Relaxed structures: In2Ga4As5Sb

One point defect at a time was put into In2Ga4As5Sb: As vacancy (site 2 of 5); Ga-on-As antisite (site 3 of 5); As vacancy (site 4 of 5). The perfect cell has 48 atoms. Its lattice was held, and the atoms relaxed.

A neutral As vacancy (site 2 of 5) in In2Ga4As5Sb (Pm), 48-atom cell, relaxed in r2SCAN:
47
Lattice="-7.2418 -8.31 -0.0135 -7.2418 8.31 -0.0135 7.2227 0 -10.2029" pbc="T T T"
Ga -0.052 -4.093 -10.183
Ga 3.623 -2.077 -10.151
Ga -0.052 -0.062 -10.183
Ga -3.643 2.103 -10.171
Ga 3.599 2.052 -10.157
Ga -7.269 -0.016 -10.034
Ga -0.027 4.171 -10.021
As 1.189 -6.188 -9.414
As -2.469 -4.151 -9.398
As 1.219 -2.077 -9.375
As -2.469 -0.004 -9.398
As 1.189 2.033 -9.414
As -6.015 -2.077 -9.325
As -2.441 4.185 -9.251
As 4.801 -0.03 -9.237
Ga -2.483 -4.121 -6.912
Ga -2.483 -0.034 -6.912
In -6.022 2.084 -6.78
In 1.22 2.071 -6.766
In -6.094 -2.077 -6.65
In 1.243 -2.077 -6.733
Ga -9.674 0.026 -6.731
Ga -2.432 4.129 -6.718
As -1.333 -6.176 -6.074
As -1.329 -2.077 -6.12
As -1.333 2.021 -6.074
As -4.698 -4.169 -5.824
As -4.698 0.014 -5.824
As 2.525 0.009 -5.772
As -4.717 4.146 -5.785
In -8.649 -2.077 -4.952
In -1.342 -2.077 -3.505
In -8.55 2.025 -3.471
In -1.308 2.13 -3.457
Ga -4.782 -4.146 -3.337
Ga -11.9 -0.054 -3.321
Ga -4.782 -0.009 -3.337
Ga -4.658 4.209 -3.307
Sb -7.311 -3.812 -2.686
As -10.635 -2.077 -2.655
Sb -7.311 -0.343 -2.686
As -3.711 -6.207 -2.44
As -3.697 -2.077 -2.442
Sb 0.122 0.005 -2.429
As -3.711 2.052 -2.44
Sb -7.12 4.15 -2.442
Ga -10.831 -2.077 -0.106

A neutral As vacancy (site 2 of 5) in In2Ga4As5Sb (Pm), 48-atom cell, relaxed in PBEsol:
47
Lattice="-7.2164 -8.2923 -0.0076 -7.2164 8.2923 -0.0076 7.2057 0 -10.1793" pbc="T T T"
Ga -0.045 -4.082 -10.129
Ga 3.617 -2.073 -10.121
Ga -0.045 -0.064 -10.129
Ga 3.597 2.048 -10.124
Ga -3.62 2.098 -10.131
Ga -7.231 -0.01 -9.998
Ga -0.015 4.156 -9.99
As 1.195 -6.171 -9.39
As -2.454 -4.144 -9.363
As -2.454 -0.002 -9.363
As 1.195 2.025 -9.39
As -5.983 -2.073 -9.314
As 1.227 -2.073 -9.338
As 4.795 -0.029 -9.231
As -2.421 4.175 -9.239
Ga -2.477 -4.115 -6.883
Ga -2.477 -0.031 -6.883
In -5.995 2.079 -6.758
In 1.222 2.067 -6.751
In 1.244 -2.073 -6.703
Ga -9.635 0.03 -6.733
Ga -2.418 4.116 -6.725
In -6.099 -2.073 -6.65
As -1.322 -2.073 -6.096
As -1.319 -6.168 -6.048
As -1.319 2.022 -6.048
As -4.694 -4.15 -5.803
As -4.694 0.004 -5.803
As 2.529 0.011 -5.755
As -4.688 4.135 -5.763
In -8.648 -2.073 -4.993
In -1.331 -2.073 -3.489
In -8.514 1.998 -3.445
In -1.298 2.148 -3.437
Ga -4.78 -4.129 -3.321
Ga -11.828 -0.063 -3.297
Ga -4.78 -0.018 -3.321
Ga -4.612 4.209 -3.289
Sb -7.308 -3.739 -2.657
Sb -7.308 -0.407 -2.657
As -10.528 -2.073 -2.644
As -3.699 -6.187 -2.427
As -3.683 -2.073 -2.429
Sb 0.138 0.014 -2.427
As -3.699 2.041 -2.427
Sb -7.078 4.132 -2.435
Ga -10.79 -2.073 -0.088

A neutral Ga-on-As antisite (site 3 of 5) in In2Ga4As5Sb (Pm), 48-atom cell, relaxed in r2SCAN:
48
Lattice="-7.2418 -8.31 -0.0135 -7.2418 8.31 -0.0135 7.2227 0 -10.2029" pbc="T T T"
Ga -3.614 -2.083 -10.207
Ga 3.61 -2.033 -10.183
Ga 3.61 2.033 -10.183
Ga -3.614 2.083 -10.207
Ga -0.047 -4.171 -10.056
Ga -0.023 0 -10.068
Ga -0.047 4.171 -10.056
Ga -7.274 0 -9.936
As -2.484 -4.156 -9.414
As -5.985 -2.084 -9.398
As 1.196 -2.101 -9.419
As -2.464 0 -9.405
Ga 4.745 0 -9.447
As -5.985 2.084 -9.398
As 1.196 2.101 -9.419
As -2.484 4.156 -9.414
Ga -2.461 -4.152 -6.94
Ga -2.472 0 -6.926
Ga 4.833 0 -6.929
Ga -2.461 4.152 -6.94
In -5.988 -2.095 -6.769
In 1.238 -2.064 -6.796
In -5.988 2.095 -6.769
In 1.238 2.064 -6.796
As -1.33 -2.071 -6.157
As -1.33 2.071 -6.157
As -1.316 -6.216 -6.146
As -1.316 6.216 -6.146
As -4.688 -4.181 -5.87
As -4.698 0 -5.852
As 2.56 0 -5.853
As -4.688 4.181 -5.87
In -8.593 -2.098 -3.555
In -1.389 -2.054 -3.553
In -8.593 2.098 -3.555
In -1.389 2.054 -3.553
Ga -4.72 -4.167 -3.413
Ga -11.97 0 -3.397
Ga -4.702 0 -3.386
Ga -4.72 4.167 -3.413
As -3.718 -6.238 -2.478
Sb -7.153 -4.189 -2.485
As -3.743 -2.105 -2.48
Sb -7.156 0 -2.501
As -3.743 2.105 -2.48
Sb -7.153 4.189 -2.485
As -3.718 6.238 -2.478
Sb 0.067 0 -2.402

A neutral Ga-on-As antisite (site 3 of 5) in In2Ga4As5Sb (Pm), 48-atom cell, relaxed in PBEsol:
48
Lattice="-7.2164 -8.2923 -0.0076 -7.2164 8.2923 -0.0076 7.2057 0 -10.1793" pbc="T T T"
Ga -3.587 -2.074 -10.174
Ga 3.609 -2.039 -10.15
Ga 3.609 2.039 -10.15
Ga -3.587 2.074 -10.174
Ga -0.036 -4.166 -10.018
Ga -0.008 0 -10.031
Ga -0.036 4.166 -10.018
Ga -7.234 0 -9.89
As -2.466 -4.145 -9.388
As -5.952 -2.078 -9.367
As 1.205 -2.098 -9.396
As -2.441 0 -9.378
Ga 4.736 0 -9.435
As -5.952 2.078 -9.367
As 1.205 2.098 -9.396
As -2.466 4.145 -9.388
Ga -2.443 -4.142 -6.917
Ga -2.456 0 -6.903
Ga 4.821 0 -6.925
Ga -2.443 4.142 -6.917
In 1.239 -2.058 -6.779
In 1.239 2.058 -6.779
In -5.962 -2.091 -6.742
In -5.962 2.091 -6.742
As -1.307 -6.206 -6.132
As -1.318 -2.066 -6.139
As -1.318 2.066 -6.139
As -1.307 6.206 -6.132
As -4.667 -4.174 -5.854
As -4.667 4.174 -5.854
As -4.677 0 -5.831
As 2.558 0 -5.846
In -8.563 -2.094 -3.542
In -1.387 -2.044 -3.542
In -1.387 2.044 -3.542
In -8.563 2.094 -3.542
Ga -4.703 -4.161 -3.407
Ga -11.926 0 -3.388
Ga -4.679 0 -3.373
Ga -4.703 4.161 -3.407
As -3.712 -6.226 -2.466
Sb -7.133 -4.182 -2.466
As -3.739 -2.103 -2.46
Sb -7.134 0 -2.483
As -3.739 2.103 -2.46
Sb -7.133 4.182 -2.466
As -3.712 6.226 -2.466
Sb 0.064 0 -2.379

A neutral As vacancy (site 4 of 5) in In2Ga4As5Sb (Pm), 48-atom cell, relaxed in r2SCAN:
47
Lattice="-7.2418 -8.31 -0.0135 -7.2418 8.31 -0.0135 7.2227 0 -10.2029" pbc="T T T"
Ga -3.63 -2.075 -10.178
Ga -3.63 2.075 -10.178
Ga -7.242 0 -10.06
Ga -0.002 0 -10.099
Ga -0.015 -4.122 -10.041
Ga -0.015 4.122 -10.041
As 4.771 0 -9.487
As -2.464 -4.162 -9.398
As -6.023 -2.092 -9.389
As -2.45 0 -9.383
As -6.023 2.092 -9.389
As -2.464 4.162 -9.398
As 1.242 -2.043 -9.347
As 1.242 2.043 -9.347
Ga 4.707 0 -7.02
Ga -2.482 -4.146 -6.909
Ga -2.484 0 -6.887
Ga -2.482 4.146 -6.909
In -6.025 -2.16 -6.752
In -6.025 2.16 -6.752
In 1.399 -1.558 -6.697
In 1.399 1.558 -6.697
As -1.393 -6.258 -6.181
As -1.272 -2.056 -6.204
As -1.272 2.056 -6.204
As -1.393 6.258 -6.181
As -4.751 -4.36 -5.894
As -4.738 0 -5.874
As -4.751 4.36 -5.894
In -8.565 -2.063 -3.584
In -1.347 -2.127 -3.6
In -8.565 2.063 -3.584
In -1.347 2.127 -3.6
Ga -4.756 -4.165 -3.43
Ga -4.718 0 -3.408
Ga -4.756 4.165 -3.43
Ga -12.003 0 -2.976
As -3.683 -6.201 -2.469
Sb -7.17 -4.143 -2.48
As -3.713 -2.097 -2.541
Sb -7.154 0 -2.514
Sb -0.02 0 -2.489
As -3.713 2.097 -2.541
Sb -7.17 4.143 -2.48
As -3.683 6.201 -2.469
Ga -3.645 -2.093 -0.059
Ga -3.645 2.093 -0.059

A neutral As vacancy (site 4 of 5) in In2Ga4As5Sb (Pm), 48-atom cell, relaxed in PBEsol:
47
Lattice="-7.2164 -8.2923 -0.0076 -7.2164 8.2923 -0.0076 7.2057 0 -10.1793" pbc="T T T"
Ga -3.611 -2.056 -10.177
Ga -3.611 2.056 -10.177
Ga -0.005 -4.105 -9.986
Ga -7.195 0 -9.996
Ga 0.013 0 -10.038
Ga -0.005 4.105 -9.986
As -2.448 -4.14 -9.369
As -5.985 -2.09 -9.355
As -2.431 0 -9.354
As 4.777 0 -9.45
As -5.985 2.09 -9.355
As -2.448 4.14 -9.369
As 1.261 -2.03 -9.28
As 1.261 2.03 -9.28
Ga 4.542 0 -6.976
Ga -2.437 -4.13 -6.877
Ga -2.445 0 -6.861
Ga -2.437 4.13 -6.877
In -6.01 -2.143 -6.724
In -6.01 2.143 -6.724
In 1.477 -1.551 -6.613
In 1.477 1.551 -6.613
As -1.395 -6.27 -6.168
As -1.215 -2.043 -6.175
As -1.215 2.043 -6.175
As -1.395 6.27 -6.168
As -4.711 -4.325 -5.872
As -4.701 0 -5.85
As -4.711 4.325 -5.872
In -8.587 -2.071 -3.57
In -1.361 -2.102 -3.577
In -8.587 2.071 -3.57
In -1.361 2.102 -3.577
Ga -4.718 -4.171 -3.415
Ga -12.021 0 -3.406
Ga -4.705 0 -3.391
Ga -4.718 4.171 -3.415
As -3.728 -6.246 -2.494
Sb -7.133 -4.128 -2.455
As -3.714 -2.097 -2.512
Sb -7.138 0 -2.484
Sb 0.014 0 -2.455
As -3.714 2.097 -2.512
Sb -7.133 4.128 -2.455
As -3.728 6.246 -2.494
Ga -3.62 -2.081 -0.035
Ga -3.62 2.081 -0.035
